Computed properties of Ag2CdPbS3Te (Cm)

Ag2CdPbS3Te was derived from Ag2CdSnS3Te (Cm) by replacing Sn by Pb.

We optimised the atoms and lattice with plane-wave r2SCAN in our DFT code, keeping the symmetry. For comparison we relaxed it with PBEsol (our DFT code), the machine-learned potential SevenNet-l3i5 and r2SCAN-L (VASP).

Computing times, on virtual CPUs of a shared AMD EPYC server
Method | k-points | One run
r2SCAN (our DFT code) | 7×7×6 | 3.9 min on 1 CPU
r2SCAN (VASP) | 7×7×6 | not given
PBEsol (our DFT code) | 7×7×6 | 2.6 min on 1 CPU
r2SCAN-L (VASP) | 7×7×6 | not given
r2SCAN (our DFT code, second run) | 7×7×6 | 2.9 min on 1 CPU
HSE06 (our DFT code) | 7×7×6 | 2.9 min on 8 CPUs
HSE03 (our DFT code) | 7×7×6 | 2.4 min on 8 CPUs
SevenNet-l3i5 | n/a | under 1 s on 1 CPU
One run is the wall time to compute the 8-atom cell from scratch, at fixed geometry with those k-points, plus any analysis of its bands, orbitals and charges, which differs between methods.

The formation energy's elemental references include the S8 molecule. r2SCAN-L is an orbital-free form of r2SCAN, which takes the density's Laplacian in place of the kinetic energy density. The density of states is a broadened average over interpolated bands, and can be 20% or more from the value at the Fermi level itself.

Property | Method and value
Formation energy (eV/atom) | r2SCAN gives −0.304, PBEsol gives −0.186, SevenNet-l3i5 gives −0.214, r2SCAN-L gives −0.291
Volume per atom (Å³) | r2SCAN gives 27.36, PBEsol gives 26.47, SevenNet-l3i5 gives 27.97, r2SCAN-L gives 27.68
Bulk modulus (GPa) | SevenNet-l3i5 gives 44
Density of states at E_F (states/eV per atom) | r2SCAN gives 0.12, PBEsol gives 0.26, r2SCAN-L gives 0.19

It has no band gap in r2SCAN.

At 0 K, SevenNet-l3i5 finds no imaginary vibration in a supercell of 64 atoms.

The crystal is monoclinic (Cm). Its primitive cell in extended XYZ format, in Å:
8
Lattice="4.2924 -4.1708 0.003 4.2924 4.1708 0.003 -4.2325 0 6.1102" pbc="T T T"
S 0.08 0 1.767
S 2.193 2.121 4.78
S 2.193 -2.121 4.78
Ag 0.036 -2.361 6.108
Ag 0.036 2.361 6.108
Cd 2.111 0 3.329
Pb -2.023 0 3.213
Te 4.289 0 1.512